Monoclinic MgBe2Se3 from first principles

The starting structure is a calculated one from the Alexandria database (agm005849750).

The geometry is from r2SCAN (our DFT code, 500 eV cutoff) under symmetry constraints. Single-point runs followed with the hybrid HSE06 (VASP). Values from PBEsol (our DFT code) follow a separate relaxation.

Computing times, on virtual CPUs of a shared AMD EPYC server
Method | k-points | One run
r2SCAN (our DFT code) | 5×5×4 | 1.8 min on 1 CPU
PBEsol (our DFT code) | 5×5×4 | 60 s on 1 CPU
r2SCAN+D4 (our DFT code) | 5×5×4 | 54 s on 1 CPU
TASK (GPAW) | 5×5×4 | not given
TPSSh (VASP) | 3×3×2 | not given
HSE06 (VASP) | 3×3×2 | not given
One run is the wall time to compute the 12-atom cell from scratch, at fixed geometry with those k-points, plus any analysis of its bands, orbitals and charges, which differs between methods.

data_MgBe2Se3
_symmetry_space_group_name_H-M 'Cc'
_symmetry_Int_Tables_number 9
_cell_length_a 6.624
_cell_length_b 11.589
_cell_length_c 6.564
_cell_angle_alpha 90
_cell_angle_beta 108.44
_cell_angle_gamma 90
loop_
_atom_site_label
_atom_site_fract_x
_atom_site_fract_y
_atom_site_fract_z
Be1 0.4977 0.0834 0.5063
Be2 0.0041 0.7431 0.0071
Mg1 0.0001 0.0876 0.0007
Se1 0.1452 0.1014 0.4043
Se2 0.1409 0.7315 0.3736
Se3 0.0948 0.4197 0.3704

Mg has 4 Se at 2.52 to 2.55 Å; Be has 4 Se at 2.23 to 2.30 Å.

Band gap (eV): r2SCAN gives 3.18, HSE06 gives 3.58, PBEsol gives 2.52
Formation energy (eV/atom): r2SCAN gives −1.067, PBEsol gives −0.897
Volume per atom (Å³): r2SCAN gives 19.92, PBEsol gives 19.59
Mean static permittivity: r2SCAN gives 7.7, PBEsol gives 8.2
Bulk modulus (GPa): PBEsol gives 66
Harmonic-mean electron mass (m_e): r2SCAN gives 0.375, PBEsol gives 0.376

In r2SCAN the gap is indirect; the valence edge is mainly Se p.

At 0 K, r2SCAN finds no imaginary vibration at the zone centre.